Orthorhombic Mo2VSi6 from first principles

Mo2VSi6 was built from Ti2VSi6 (C222) by replacing Ti by Mo.

Method
We optimised the atoms and lattice with plane-wave r2SCAN in our DFT code, keeping the symmetry. For comparison we relaxed it with PBEsol (our DFT code) and the machine-learned potential PET-OMat-S.

Computing times, on virtual CPUs of a shared AMD EPYC server
Method | k-points | One run
r2SCAN (our DFT code) | 7×7×5 | 47 s on 1 CPU
PBEsol (our DFT code) | 7×7×5 | 27 s on 1 CPU
OFR2 (VASP) | 7×7×5 | not given
LAK (VASP) | 7×7×5 | not given
HSE06 (our DFT code) | 7×7×5 | 68 s on 4 CPUs
PET-OMat-S | n/a | under 1 s on 1 CPU
One run is the wall time to compute the 9-atom cell from scratch, at fixed geometry with those k-points, plus any analysis of its bands, orbitals and charges, which differs between methods.

The resistivity is only the part that phonons cause in a perfect, ordered crystal, by the Boltzmann equation with harmonic phonons and no thermal expansion. In tests, half of 74 compounds measured 1.1 to 2 times r2SCAN's value, or 1.2 to 2.1 times PBEsol's, in part from their defects. A quarter measured more, carbides often several times as much, and a few about a third less than was computed. The mean over directions is the inverse of the mean conductivity, and is near a polycrystal's value.

Structure
data_Mo2VSi6
_symmetry_space_group_name_H-M 'C222'
_symmetry_Int_Tables_number 21
_cell_length_a 4.579
_cell_length_b 7.954
_cell_length_c 6.449
_cell_angle_alpha 90
_cell_angle_beta 90
_cell_angle_gamma 90
loop_
_atom_site_label
_atom_site_fract_x
_atom_site_fract_y
_atom_site_fract_z
Si1 0 0.3389 0
Si2 0.2528 0.0805 0.3285
Mo1 0.25 0.25 0.6662
V1 0 0 0

Properties
Property | Method and value
Formation energy (eV/atom) | r2SCAN gives −0.450, PBEsol gives −0.585, PET-OMat-S gives −0.471
Volume per atom (Å³) | r2SCAN gives 13.05, PBEsol gives 12.98, PET-OMat-S gives 13.29
Resistivity from phonons at 300 K (mean over directions), in μΩ cm | r2SCAN gives 36.9, PBEsol gives 33.9
Bulk modulus (GPa) | PBEsol gives 210, PET-OMat-S gives 192

It has no band gap in r2SCAN, and the states at the Fermi level are mainly Mo d and V d. It has none in HSE06 either.

Stability
At 0 K, r2SCAN finds no imaginary vibration in a supercell of 162 atoms.